Relaxed structures from a DFT study of Re on Hf's site in HfO2 (Pca21)

They can include metastable forms and reference structures, such as a clean host or a free molecule. Learned potentials proposed many of the starting structures, and made any amorphous part.

A periodic cell (Hf63O128Re, charge -3), relaxed in r2SCAN:
192
Lattice="0 10.0601 10.1175 0 10.0601 -10.1175 -10.4923 10.0601 0" pbc="T T T"
O -1.195 10.26 -8.871
O -3.834 14.908 -8.866
O -6.445 15.285 -8.862
O -9.099 19.791 -8.774
O -7.153 17.946 -8.302
O -1.945 12.973 -8.248
Hf -0.194 8.919 -7.598
Hf -2.742 11.225 -7.625
Hf -5.401 13.924 -7.608
Hf -8.041 16.294 -7.576
O -1.405 10.257 -6.317
O -4.036 14.905 -6.328
O -6.656 15.277 -6.33
O -9.268 19.904 -6.283
O -3.301 12.231 -5.762
O -5.93 12.915 -5.816
O -8.561 17.254 -5.758
O -3.332 17.265 -5.792
O -5.952 17.944 -5.774
O -0.707 7.881 -5.748
O -0.701 12.987 -5.647
O -8.513 22.266 -5.617
Hf -2.434 8.891 -5.052
Hf -5.051 11.251 -5.072
Hf -7.688 13.915 -5.067
Hf -5.072 16.264 -5.053
Hf -7.702 18.962 -5.063
Hf -10.295 21.323 -5.073
Hf -2.458 13.924 -5.031
Hf -10.309 16.259 -5.021
O -1.167 5.182 -3.77
O -3.818 9.882 -3.802
O -6.435 10.223 -3.848
O -1.201 10.263 -3.801
O -9.022 14.91 -3.777
O -3.831 14.919 -3.783
O -6.434 15.271 -3.796
O -1.202 15.285 -3.784
O -9.081 19.937 -3.781
O -3.839 19.924 -3.805
O -6.462 20.323 -3.799
O -9.066 24.981 -3.765
O -7.11 12.881 -3.337
O -4.549 17.274 -3.251
O -1.914 17.919 -3.304
O -1.915 7.89 -3.242
O -4.539 12.236 -3.24
O -1.938 12.945 -3.198
O -9.787 17.274 -3.239
O -7.175 17.952 -3.241
O -9.812 22.29 -3.2
O -7.175 23.009 -3.197
Hf -8.057 11.201 -2.64
Hf -2.773 6.189 -2.517
Hf -5.415 8.89 -2.535
Hf -0.166 8.899 -2.538
Hf -2.796 11.243 -2.531
Hf -5.458 13.915 -2.493
Hf -0.174 13.932 -2.517
Hf -8.031 16.251 -2.488
Hf -2.799 16.285 -2.517
Hf -5.439 18.951 -2.527
Hf -8.054 21.309 -2.532
Hf -0.103 3.748 -2.43
O -1.586 20.135 -1.407
O -1.429 5.224 -1.253
O -4.028 9.873 -1.276
O -6.635 10.312 -1.324
O -1.417 10.262 -1.274
O -4.048 14.895 -1.254
O -6.671 15.258 -1.262
O -1.425 15.283 -1.261
O -9.3 19.949 -1.27
O -4.126 19.959 -1.263
O -6.698 20.314 -1.27
O -9.316 14.985 -1.245
O -9.29 24.981 -1.246
O -8.614 12.44 -1.145
O -0.637 2.894 -0.652
O -3.329 7.219 -0.725
O -5.959 7.917 -0.741
O -0.708 7.902 -0.722
O -3.328 12.239 -0.713
O -0.704 12.933 -0.705
O -8.585 17.294 -0.705
O -3.346 17.273 -0.727
O -5.966 17.939 -0.719
O -0.707 17.927 -0.716
O -8.572 22.306 -0.708
O -3.321 22.288 -0.718
O -5.945 22.996 -0.717
O -8.578 27.364 -0.709
O -5.977 12.913 -0.65
Hf -2.388 3.816 0.011
Hf -5.08 6.228 -0.009
Hf -2.448 8.898 -0.008
Hf -7.73 9.026 -0.019
Hf -5.069 11.233 -0.006
Hf -2.452 13.927 0
Hf -5.104 16.244 0.001
Hf -10.335 16.274 0.008
Hf -7.7 18.952 0.001
Hf -2.437 18.97 0.002
Hf -10.319 21.307 -0.006
Hf -5.079 21.313 0.002
Hf -7.693 23.996 0
Hf -10.305 26.352 0.025
Hf -7.804 13.739 0.139
Re -9.717 11.448 0.307
O -6.418 10.233 1.241
O -1.201 10.256 1.245
O -9.074 19.947 1.24
O -1.226 5.253 1.269
O -3.815 9.885 1.256
O -9.114 14.905 1.317
O -3.831 14.908 1.266
O -6.465 15.288 1.286
O -1.21 15.278 1.267
O -3.831 19.935 1.256
O -6.443 20.308 1.251
O -9.061 24.961 1.277
O -4.532 7.212 1.796
O -1.918 7.892 1.796
O -4.552 12.24 1.827
O -1.921 12.921 1.8
O -9.773 17.275 1.815
O -4.543 17.26 1.814
O -1.913 17.937 1.825
O -7.164 17.959 1.822
O -9.787 22.301 1.803
O -4.525 22.292 1.808
O -7.146 22.977 1.785
O -9.806 27.295 1.85
O -7.169 12.986 1.99
O -9.942 12.129 2.313
Hf -2.8 6.199 2.514
Hf -5.427 8.887 2.529
Hf -0.174 8.884 2.509
Hf -2.801 11.246 2.53
Hf -8.094 11.252 2.521
Hf -0.169 13.928 2.53
Hf -8.032 16.258 2.537
Hf -2.792 16.266 2.54
Hf -5.401 18.953 2.523
Hf -8.028 21.301 2.506
Hf -0.197 3.889 2.584
Hf -5.407 13.94 2.558
O -9.266 19.923 3.741
O -1.42 5.235 3.804
O -4.03 9.878 3.782
O -6.635 10.243 3.78
O -1.416 10.235 3.754
O -9.27 14.908 3.833
O -4.022 14.914 3.807
O -6.642 15.307 3.813
O -1.412 15.278 3.804
O -4.02 19.939 3.781
O -6.647 20.314 3.763
O -9.293 24.955 3.811
O -0.694 7.889 4.315
O -3.314 12.231 4.349
O -0.718 12.901 4.293
O -8.566 17.263 4.347
O -3.323 17.275 4.34
O -5.931 17.952 4.331
O -8.554 22.293 4.285
O -5.911 12.956 4.4
Hf -7.679 18.944 5.025
Hf -10.323 21.277 4.993
Hf -2.445 8.882 5.051
Hf -5.076 11.235 5.052
Hf -7.679 13.931 5.092
Hf -2.416 13.91 5.09
Hf -10.315 16.285 5.093
Hf -5.06 16.27 5.07
O -1.203 10.254 6.264
O -3.808 14.91 6.323
O -6.433 15.292 6.336
O -9.093 19.902 6.25
O -9.782 22.295 6.699
O -7.161 17.956 6.849
O -4.558 12.241 6.866
O -1.904 12.906 6.893
O -9.796 17.278 6.886
O -4.532 17.271 6.868
Hf -0.189 8.945 7.627
Hf -2.804 11.219 7.587
Hf -5.41 13.927 7.594
Hf -8.054 16.307 7.622
O -4.048 14.924 8.841
O -9.266 19.981 8.798
O -6.666 15.296 8.857

A periodic cell (Hf63O128Re, charge -2, atomic moments summing to 1 μB), relaxed in r2SCAN:
192
Lattice="0 10.0601 10.1175 0 10.0601 -10.1175 -10.4923 10.0601 0" pbc="T T T"
O -1.167 10.294 -8.892
O -3.833 14.905 -8.865
O -6.45 15.28 -8.858
O -9.093 19.83 -8.796
O -1.941 12.969 -8.258
O -7.161 17.944 -8.314
Hf -0.184 8.917 -7.609
Hf -2.751 11.231 -7.618
Hf -5.408 13.919 -7.597
Hf -8.047 16.279 -7.576
O -1.407 10.252 -6.329
O -4.043 14.907 -6.326
O -6.663 15.274 -6.326
O -9.272 19.902 -6.296
O -0.708 7.882 -5.76
O -3.308 12.23 -5.769
O -5.938 12.914 -5.804
O -8.567 17.252 -5.763
O -3.334 17.268 -5.787
O -5.957 17.944 -5.784
O -0.707 12.975 -5.665
O -8.527 22.266 -5.658
Hf -2.436 8.889 -5.059
Hf -5.055 11.245 -5.07
Hf -7.693 13.914 -5.057
Hf -5.076 16.268 -5.053
Hf -7.706 18.957 -5.066
Hf -10.302 21.314 -5.076
Hf -2.462 13.92 -5.032
Hf -10.319 16.262 -5.032
O -1.181 5.19 -3.773
O -3.823 9.875 -3.802
O -6.436 10.227 -3.832
O -1.206 10.259 -3.805
O -9.043 14.905 -3.778
O -3.834 14.917 -3.785
O -6.442 15.277 -3.791
O -1.206 15.28 -3.781
O -9.085 19.933 -3.786
O -3.838 19.925 -3.804
O -6.464 20.317 -3.803
O -9.072 24.973 -3.772
O -7.125 12.892 -3.309
O -4.546 17.274 -3.251
O -1.901 17.921 -3.296
O -1.918 7.886 -3.248
O -4.54 12.235 -3.247
O -1.939 12.937 -3.206
O -9.791 17.269 -3.24
O -7.177 17.949 -3.248
O -9.809 22.288 -3.215
O -7.175 22.998 -3.213
Hf -8.049 11.206 -2.608
Hf -0.134 3.778 -2.458
Hf -2.779 6.19 -2.52
Hf -5.411 8.886 -2.536
Hf -0.173 8.895 -2.537
Hf -2.797 11.237 -2.531
Hf -5.443 13.913 -2.506
Hf -0.177 13.922 -2.519
Hf -8.04 16.259 -2.505
Hf -2.797 16.283 -2.52
Hf -5.439 18.951 -2.529
Hf -8.056 21.302 -2.532
O -1.584 20.136 -1.404
O -1.428 5.208 -1.254
O -4.034 9.872 -1.274
O -6.646 10.27 -1.302
O -1.421 10.253 -1.275
O -4.052 14.903 -1.257
O -6.687 15.253 -1.257
O -1.427 15.279 -1.258
O -9.303 19.942 -1.268
O -4.126 19.956 -1.263
O -6.701 20.308 -1.269
O -9.291 24.971 -1.251
O -9.308 14.956 -1.245
O -8.556 12.363 -1.016
O -0.637 2.868 -0.657
O -3.331 7.21 -0.725
O -5.955 7.895 -0.732
O -0.714 7.891 -0.724
O -3.329 12.234 -0.716
O -5.959 12.918 -0.679
O -0.708 12.927 -0.706
O -8.588 17.282 -0.709
O -3.34 17.277 -0.728
O -5.971 17.935 -0.724
O -0.698 17.928 -0.708
O -8.577 22.301 -0.712
O -3.323 22.287 -0.718
O -5.951 22.988 -0.719
O -8.57 27.338 -0.709
Hf -2.403 3.818 0.013
Hf -5.073 6.206 -0.003
Hf -7.7 8.932 -0.019
Hf -2.453 8.891 -0.006
Hf -5.075 11.235 -0.007
Hf -2.458 13.922 0.002
Hf -10.337 16.27 0.01
Hf -5.091 16.256 0.002
Hf -7.704 18.947 0.002
Hf -2.44 18.97 0
Hf -10.323 21.302 -0.003
Hf -5.083 21.307 0.005
Hf -7.697 23.987 0.001
Hf -10.316 26.334 0.021
Hf -7.771 13.838 0.066
Re -9.884 11.427 0.286
O -6.449 10.243 1.235
O -1.209 10.253 1.247
O -9.077 19.943 1.249
O -1.225 5.25 1.274
O -3.829 9.88 1.256
O -9.111 14.898 1.309
O -3.833 14.91 1.266
O -6.462 15.294 1.277
O -1.212 15.28 1.27
O -3.822 19.94 1.258
O -6.446 20.304 1.255
O -9.069 24.957 1.275
O -4.538 7.21 1.8
O -1.922 7.893 1.8
O -4.555 12.237 1.818
O -1.925 12.919 1.804
O -9.78 17.273 1.813
O -4.539 17.266 1.809
O -7.166 17.955 1.822
O -1.913 17.956 1.826
O -9.79 22.297 1.808
O -4.529 22.294 1.81
O -7.152 22.973 1.791
O -9.801 27.301 1.837
O -7.183 12.961 1.889
O -9.926 12.142 2.26
Hf -2.804 6.203 2.521
Hf -5.43 8.892 2.526
Hf -0.177 8.887 2.516
Hf -8.082 11.245 2.52
Hf -2.805 11.24 2.529
Hf -5.422 13.931 2.542
Hf -0.174 13.922 2.534
Hf -8.042 16.263 2.541
Hf -2.793 16.271 2.538
Hf -5.406 18.952 2.526
Hf -8.035 21.298 2.517
Hf -0.203 3.897 2.59
O -1.427 5.233 3.808
O -4.039 9.877 3.782
O -6.648 10.244 3.774
O -1.418 10.24 3.762
O -9.282 14.914 3.831
O -4.035 14.911 3.796
O -6.656 15.293 3.804
O -1.42 15.276 3.803
O -9.274 19.926 3.763
O -4.025 19.937 3.782
O -6.652 20.31 3.773
O -9.296 24.957 3.806
O -0.698 7.888 4.317
O -3.323 12.232 4.343
O -0.717 12.904 4.309
O -3.329 17.271 4.338
O -5.94 17.949 4.333
O -8.56 22.294 4.303
O -5.934 12.938 4.364
O -8.57 17.264 4.351
Hf -7.685 18.944 5.042
Hf -10.323 21.283 5.019
Hf -2.443 8.883 5.058
Hf -5.081 11.234 5.051
Hf -7.69 13.922 5.084
Hf -2.431 13.91 5.082
Hf -10.321 16.287 5.099
Hf -5.066 16.265 5.066
O -1.2 10.253 6.275
O -3.817 14.908 6.32
O -6.442 15.285 6.33
O -9.089 19.907 6.285
O -9.779 22.298 6.753
O -4.561 12.24 6.858
O -1.912 12.908 6.887
O -9.792 17.275 6.893
O -4.534 17.264 6.868
O -7.159 17.95 6.86
Hf -0.182 8.941 7.642
Hf -2.808 11.219 7.588
Hf -5.415 13.92 7.593
Hf -8.052 16.285 7.606
O -4.044 14.911 8.843
O -6.666 15.287 8.855
O -9.254 19.993 8.851

A periodic cell (Hf63O128Re, atomic moments summing to 2.9 μB), relaxed in r2SCAN:
192
Lattice="0 10.0601 10.1175 0 10.0601 -10.1175 -10.4923 10.0601 0" pbc="T T T"
O -1.148 10.271 -8.921
O -3.827 14.896 -8.856
O -6.453 15.278 -8.849
O -9.048 19.964 -8.837
O -1.92 12.94 -8.271
O -7.167 17.953 -8.303
Hf -0.176 8.889 -7.592
Hf -2.789 11.245 -7.589
Hf -5.42 13.915 -7.578
Hf -8.044 16.262 -7.575
O -1.411 10.247 -6.348
O -4.045 14.902 -6.321
O -6.669 15.272 -6.319
O -9.277 19.931 -6.323
O -0.702 7.887 -5.777
O -3.327 12.229 -5.773
O -5.952 12.916 -5.769
O -0.706 12.927 -5.751
O -8.579 17.258 -5.769
O -3.342 17.268 -5.786
O -5.959 17.941 -5.777
O -8.565 22.292 -5.75
Hf -2.448 8.886 -5.06
Hf -5.075 11.231 -5.055
Hf -5.077 16.263 -5.051
Hf -10.32 21.294 -5.054
Hf -7.702 13.91 -5.046
Hf -2.456 13.911 -5.043
Hf -10.327 16.259 -5.044
Hf -7.703 18.937 -5.045
O -1.201 5.205 -3.777
O -3.832 9.867 -3.793
O -6.457 10.249 -3.789
O -1.211 10.243 -3.805
O -9.078 14.897 -3.786
O -3.834 14.902 -3.791
O -6.457 15.271 -3.791
O -1.208 15.264 -3.786
O -9.083 19.928 -3.792
O -3.835 19.921 -3.793
O -6.459 20.305 -3.788
O -9.077 24.962 -3.784
O -1.92 7.877 -3.253
O -1.914 17.913 -3.29
O -4.544 12.23 -3.246
O -7.172 12.91 -3.234
O -1.926 12.912 -3.237
O -9.79 17.259 -3.242
O -4.551 17.257 -3.245
O -7.174 17.941 -3.247
O -9.797 22.287 -3.242
O -7.171 22.978 -3.24
Hf -0.167 3.821 -2.503
Hf -2.788 6.19 -2.513
Hf -5.42 8.88 -2.523
Hf -0.18 8.882 -2.527
Hf -8.062 11.219 -2.526
Hf -2.801 11.23 -2.522
Hf -5.422 13.911 -2.523
Hf -0.176 13.912 -2.516
Hf -8.048 16.26 -2.523
Hf -2.797 16.263 -2.526
Hf -5.429 18.943 -2.519
Hf -8.05 21.293 -2.521
O -1.579 20.145 -1.376
O -4.05 9.872 -1.263
O -6.686 10.234 -1.262
O -1.425 10.237 -1.271
O -9.277 14.893 -1.254
O -4.044 14.896 -1.261
O -6.655 15.287 -1.264
O -1.425 15.268 -1.261
O -9.301 19.928 -1.262
O -4.112 19.942 -1.253
O -6.695 20.301 -1.258
O -9.288 24.964 -1.256
O -1.413 5.166 -1.248
O -0.665 2.783 -0.678
O -3.326 7.195 -0.717
O -5.951 7.881 -0.711
O -0.715 7.869 -0.725
O -8.55 12.243 -0.687
O -3.333 12.231 -0.715
O -5.959 12.918 -0.714
O -0.712 12.912 -0.713
O -8.581 17.258 -0.715
O -3.339 17.265 -0.732
O -5.966 17.94 -0.714
O -0.715 17.914 -0.714
O -8.582 22.296 -0.716
O -3.328 22.281 -0.711
O -5.956 22.977 -0.718
O -8.579 27.332 -0.721
Hf -2.435 3.815 0.025
Hf -5.069 6.188 0
Hf -7.686 8.871 0.008
Hf -2.454 8.882 0.006
Hf -5.077 11.235 0.006
Hf -2.455 13.915 0.009
Hf -7.679 13.956 0.018
Hf -10.321 16.259 0.008
Hf -5.067 16.27 0.004
Hf -7.703 18.941 0.011
Hf -2.464 18.943 -0.003
Hf -10.322 21.293 0.006
Hf -5.089 21.296 0.012
Hf -7.698 23.975 0.007
Hf -10.324 26.319 0.008
Re -10.124 11.303 0.178
O -1.212 5.232 1.276
O -3.828 9.874 1.265
O -6.438 10.246 1.275
O -1.208 10.245 1.256
O -9.08 14.903 1.28
O -3.829 14.908 1.269
O -6.45 15.282 1.269
O -1.206 15.283 1.273
O -9.077 19.934 1.266
O -3.813 19.943 1.269
O -6.45 20.301 1.271
O -9.072 24.963 1.274
O -4.544 7.2 1.805
O -1.921 7.888 1.81
O -4.544 12.238 1.809
O -7.166 12.924 1.819
O -1.918 12.918 1.814
O -9.785 17.265 1.81
O -4.533 17.272 1.808
O -7.163 17.946 1.822
O -1.912 17.965 1.829
O -9.787 22.294 1.814
O -4.539 22.297 1.819
O -7.161 22.972 1.81
O -9.777 27.334 1.807
O -9.803 12.251 1.918
Hf -2.806 6.207 2.534
Hf -5.409 8.878 2.539
Hf -0.175 8.888 2.53
Hf -2.797 11.236 2.535
Hf -5.413 13.921 2.544
Hf -0.174 13.914 2.54
Hf -2.793 16.271 2.539
Hf -5.413 18.948 2.54
Hf -8.042 21.292 2.536
Hf -0.195 3.911 2.573
Hf -7.99 11.246 2.585
Hf -8.044 16.273 2.55
O -1.429 5.226 3.809
O -4.04 9.875 3.795
O -6.651 10.24 3.81
O -1.417 10.246 3.778
O -9.29 14.919 3.817
O -4.04 14.906 3.801
O -6.662 15.278 3.799
O -1.42 15.277 3.804
O -9.284 19.93 3.795
O -4.036 19.934 3.795
O -6.662 20.307 3.798
O -9.292 24.963 3.8
O -0.707 7.886 4.327
O -3.328 12.234 4.345
O -5.956 12.91 4.338
O -0.706 12.912 4.341
O -3.329 17.264 4.342
O -5.95 17.948 4.346
O -8.571 22.292 4.336
O -8.576 17.266 4.351
Hf -2.447 8.884 5.06
Hf -5.068 11.234 5.075
Hf -7.694 13.925 5.079
Hf -2.443 13.909 5.078
Hf -10.326 16.285 5.095
Hf -5.071 16.268 5.072
Hf -7.697 18.947 5.069
Hf -10.319 21.289 5.057
O -1.204 10.247 6.292
O -3.825 14.903 6.326
O -6.451 15.276 6.327
O -9.079 19.924 6.33
O -4.555 12.238 6.866
O -1.916 12.905 6.885
O -9.794 17.267 6.887
O -4.536 17.258 6.88
O -7.162 17.944 6.873
O -9.777 22.293 6.854
Hf -0.211 8.903 7.618
Hf -2.808 11.217 7.595
Hf -5.42 13.916 7.598
Hf -8.051 16.268 7.596
O -4.037 14.893 8.854
O -6.667 15.28 8.857
O -9.346 19.979 8.866

A periodic cell (Hf63O128Re, charge +2, atomic moments summing to 1 μB), relaxed in r2SCAN:
192
Lattice="0 10.0601 10.1175 0 10.0601 -10.1175 -10.4923 10.0601 0" pbc="T T T"
O -1.096 10.298 -8.915
O -9.082 19.966 -8.9
O -3.836 14.906 -8.84
O -6.455 15.276 -8.841
O -1.931 12.936 -8.275
O -7.163 17.951 -8.299
Hf -0.158 8.871 -7.573
Hf -5.431 13.916 -7.563
Hf -8.039 16.251 -7.576
Hf -2.811 11.27 -7.542
O -1.419 10.236 -6.354
O -4.041 14.905 -6.313
O -6.665 15.275 -6.312
O -9.273 19.934 -6.347
O -0.701 7.889 -5.787
O -3.345 12.237 -5.763
O -5.962 12.913 -5.762
O -0.716 12.897 -5.796
O -8.575 17.265 -5.777
O -3.326 17.264 -5.765
O -5.946 17.944 -5.77
O -8.601 22.314 -5.843
Hf -2.455 8.887 -5.053
Hf -10.315 16.275 -5.061
Hf -10.317 21.287 -5.056
Hf -5.083 11.229 -5.04
Hf -7.698 13.911 -5.049
Hf -2.451 13.918 -5.042
Hf -5.073 16.261 -5.038
Hf -7.685 18.937 -5.044
O -1.196 5.227 -3.795
O -3.835 9.866 -3.787
O -1.207 10.239 -3.805
O -6.463 10.251 -3.78
O -9.089 14.893 -3.786
O -3.832 14.895 -3.783
O -6.457 15.266 -3.784
O -1.208 15.272 -3.791
O -9.072 19.929 -3.803
O -3.823 19.937 -3.786
O -6.443 20.296 -3.788
O -9.072 24.959 -3.793
O -1.913 7.872 -3.255
O -9.775 22.292 -3.267
O -7.154 22.959 -3.257
O -4.548 12.227 -3.234
O -7.179 12.915 -3.224
O -1.914 12.907 -3.249
O -9.777 17.253 -3.24
O -4.532 17.26 -3.238
O -7.153 17.935 -3.242
O -1.915 17.953 -3.223
Hf -0.144 3.886 -2.588
Hf -2.786 6.194 -2.504
Hf -5.413 8.875 -2.522
Hf -0.174 8.877 -2.525
Hf -8.02 11.219 -2.542
Hf -2.797 11.23 -2.516
Hf -5.419 13.912 -2.512
Hf -0.169 13.904 -2.519
Hf -8.03 16.265 -2.517
Hf -2.796 16.254 -2.515
Hf -5.405 18.945 -2.515
Hf -8.036 21.283 -2.518
O -1.401 5.087 -1.255
O -4.047 9.865 -1.254
O -6.693 10.217 -1.258
O -1.416 10.227 -1.264
O -4.043 14.9 -1.254
O -6.658 15.273 -1.252
O -1.414 15.272 -1.258
O -9.281 19.915 -1.259
O -3.998 19.93 -1.259
O -6.647 20.301 -1.257
O -9.285 24.966 -1.261
O -9.281 14.821 -1.241
O -3.313 7.18 -0.703
O -0.714 7.841 -0.734
O -5.94 7.877 -0.709
O -3.341 12.236 -0.714
O -6.007 12.882 -0.722
O -0.708 12.904 -0.717
O -8.566 17.229 -0.706
O -3.32 17.265 -0.707
O -5.945 17.944 -0.715
O -0.707 17.955 -0.722
O -8.575 22.288 -0.722
O -3.307 22.303 -0.714
O -5.945 22.967 -0.71
O -8.588 27.354 -0.744
O -0.677 2.654 -0.607
O -8.623 12.128 -0.605
Hf -5.076 6.195 0.013
Hf -7.657 8.846 0.028
Hf -2.445 8.876 0.015
Re -10.273 11.224 0.011
Hf -5.067 11.228 0.016
Hf -7.677 13.937 0.036
Hf -2.447 13.912 0.016
Hf -10.309 16.249 0.018
Hf -5.066 16.266 0.014
Hf -7.686 18.935 0.014
Hf -2.44 18.939 0.004
Hf -10.313 21.287 0.013
Hf -5.061 21.288 0.016
Hf -7.697 23.964 0.013
Hf -10.32 26.317 0.001
Hf -2.507 3.865 0.058
O -1.208 5.212 1.27
O -3.82 9.871 1.273
O -6.441 10.239 1.279
O -1.197 10.237 1.27
O -9.081 14.885 1.286
O -3.826 14.907 1.276
O -6.457 15.256 1.263
O -1.203 15.288 1.271
O -9.062 19.928 1.279
O -3.773 19.962 1.276
O -6.429 20.294 1.271
O -9.077 24.967 1.264
O -9.83 12.19 1.688
O -4.539 7.201 1.82
O -1.911 7.886 1.824
O -4.54 12.233 1.813
O -7.179 12.908 1.82
O -1.912 12.917 1.82
O -9.787 17.258 1.81
O -4.529 17.271 1.81
O -7.155 17.936 1.818
O -1.909 17.987 1.811
O -9.783 22.291 1.819
O -4.541 22.308 1.813
O -7.166 22.973 1.823
O -9.771 27.335 1.801
Hf -0.186 3.872 2.548
Hf -0.165 8.884 2.549
Hf -8.003 11.215 2.543
Hf -2.787 11.233 2.541
Hf -0.17 13.913 2.539
Hf -8.043 16.266 2.55
Hf -2.791 16.273 2.537
Hf -8.04 21.29 2.55
Hf -2.797 6.219 2.555
Hf -5.397 8.882 2.551
Hf -5.409 13.912 2.551
Hf -5.41 18.942 2.551
O -1.408 5.206 3.791
O -4.033 9.876 3.804
O -6.658 10.246 3.801
O -1.411 10.251 3.808
O -9.294 14.904 3.801
O -4.034 14.907 3.801
O -6.662 15.27 3.798
O -1.415 15.278 3.798
O -9.287 19.93 3.823
O -4.047 19.942 3.806
O -6.665 20.299 3.805
O -9.282 24.964 3.798
O -3.325 12.238 4.346
O -5.954 12.906 4.341
O -8.577 17.261 4.342
O -3.329 17.269 4.337
O -0.709 7.884 4.353
O -0.697 12.92 4.361
O -5.951 17.942 4.351
O -8.577 22.285 4.362
Hf -2.449 8.891 5.072
Hf -5.065 11.234 5.077
Hf -7.696 13.911 5.063
Hf -2.45 13.918 5.065
Hf -10.32 16.261 5.071
Hf -5.068 16.262 5.077
Hf -7.695 18.934 5.071
Hf -10.321 21.296 5.082
O -1.206 10.241 6.347
O -3.816 14.9 6.337
O -6.448 15.267 6.328
O -9.068 19.912 6.372
O -4.518 12.237 6.879
O -1.883 12.918 6.891
O -9.783 17.259 6.869
O -4.526 17.252 6.887
O -7.151 17.935 6.87
O -9.77 22.291 6.9
Hf -0.185 8.857 7.592
Hf -2.789 11.249 7.594
Hf -5.421 13.911 7.601
Hf -8.036 16.253 7.589
O -1.343 10.32 8.899
O -4.046 14.896 8.871
O -6.667 15.272 8.861
O -9.348 20.009 8.903

A periodic cell (Hf31O64Re, charge -3), relaxed in r2SCAN:
96
Lattice="10.4923 0 0 5.2462 -10.0601 0 5.2462 0 -10.1175" pbc="T T T"
Hf 18.839 -6.422 -9.987
Hf 13.154 -6.29 -10.042
Re 10.878 -8.364 -9.661
O 14.489 -9.86 -8.899
O 19.718 -9.742 -8.861
O 17.172 -5.239 -8.915
O 11.861 -0.2 -8.882
O 6.59 -0.143 -8.858
O 11.924 -5.127 -8.827
O 9.307 -4.832 -8.84
O 14.532 -4.826 -8.84
O 16.397 -7.921 -8.283
O 5.95 -2.842 -8.294
O 11.206 -2.827 -8.317
O 8.555 -2.166 -8.324
O 13.832 -2.122 -8.31
O 13.768 -7.143 -8.201
O 8.441 -7.091 -7.995
Hf 12.914 -8.879 -7.572
Hf 18.17 -8.924 -7.581
O 11.004 -8.143 -7.623
Hf 10.342 -6.235 -7.551
Hf 15.592 -6.182 -7.617
Hf 7.693 -3.881 -7.633
Hf 12.973 -3.825 -7.587
Hf 10.288 -1.166 -7.627
Hf 5.071 -1.092 -7.641
O 14.342 -9.886 -6.366
O 6.466 -5.223 -6.35
O 11.711 -0.209 -6.375
O 9.087 -9.876 -6.321
O 11.743 -5.229 -6.328
O 9.104 -4.831 -6.33
O 14.355 -4.814 -6.329
O 6.496 -0.272 -6.3
O 15.066 -7.173 -5.79
O 7.185 -2.894 -5.779
O 12.413 -2.863 -5.785
O 4.544 -2.169 -5.796
O 9.8 -2.176 -5.805
O 7.184 -7.934 -5.747
O 12.502 -7.953 -5.614
O 9.836 -7.121 -5.59
Hf 10.695 -8.878 -5.08
Hf 15.902 -8.897 -5.106
Hf 8.051 -6.225 -5.067
Hf 13.307 -6.189 -5.059
Hf 5.428 -3.836 -5.077
Hf 8.052 -1.193 -5.067
Hf 13.298 -1.19 -5.056
Hf 10.666 -3.865 -5.044
O 11.883 -0.19 -3.876
O 9.292 -9.886 -3.825
O 14.531 -9.871 -3.844
O 6.671 -5.207 -3.808
O 11.915 -5.219 -3.82
O 9.278 -4.839 -3.785
O 14.534 -4.825 -3.803
O 6.669 -0.191 -3.793
O 5.934 -7.885 -3.362
O 13.808 -7.181 -3.265
O 5.933 -2.845 -3.267
O 11.192 -2.847 -3.267
O 3.307 -2.178 -3.251
O 8.572 -2.214 -3.297
O 11.16 -7.913 -3.177
O 8.528 -7.205 -3.241
Hf 7.629 -8.921 -2.57
Hf 5.097 -6.216 -2.583
Hf 12.952 -8.879 -2.539
Hf 10.254 -6.218 -2.507
Hf 7.692 -3.86 -2.514
Hf 12.909 -3.889 -2.481
Hf 5.06 -1.159 -2.538
Hf 10.312 -1.145 -2.493
O 14.17 -10.042 -1.406
O 11.553 -5.122 -1.364
O 1.31 -0.311 -1.374
O 9.07 -9.837 -1.293
O 6.367 -5.17 -1.266
O 6.387 -0.158 -1.275
O 3.789 -4.914 -1.239
O 8.959 -4.885 -1.246
O 7.114 -7.819 -0.921
O 4.591 -7.335 -0.949
O 12.444 -7.892 -0.654
O 9.753 -7.195 -0.659
O 1.925 -2.884 -0.685
O 7.128 -2.808 -0.741
O 4.497 -2.164 -0.744
O 9.773 -2.212 -0.724
Hf 10.641 -8.881 -0.015
Hf 10.65 -3.89 -0.002
Hf 5.391 -3.827 0
Hf 2.718 -1.114 -0.049
Hf 8.038 -1.13 -0.02
